Relaxed structures: GeSi2N4

In GeSi2N4, a fraction x of the Ge atoms was replaced by Hf. Every composition used one cell of 14 atoms with 2 of these sites, and the atoms and the lattice relaxed.

HfGeSi4N8 (Pm), relaxed in PBEsol (VASP):
{"group": "Pm", "cell": {"a": 7.783, "b": 3.014, "c": 7.815, "beta": 116.8}, "sites": [["Ge", "1a", 0.7676, 0, 0.5823], ["Hf", "1b", 0.5798, 0.5, 0.8366], ["N", "1a", 0.0354, 0, 0.7257], ["N", "1a", 0.2958, 0, 0.3213], ["N", "1a", 0.6635, 0, 0.3186], ["N", "1a", 0.7062, 0, 0.0025], ["N", "1b", 0.2971, 0.5, 0.6446], ["N", "1b", 0.3464, 0.5, 0.0244], ["N", "1b", 0.6864, 0.5, 0.6484], ["N", "1b", 0.9747, 0.5, 0.3081], ["Si", "1a", 0.4136, 0, 0.1716], ["Si", "1a", 0.8411, 0, 0.2425], ["Si", "1b", 0.1663, 0.5, 0.7727], ["Si", "1b", 0.226, 0.5, 0.4006]]}
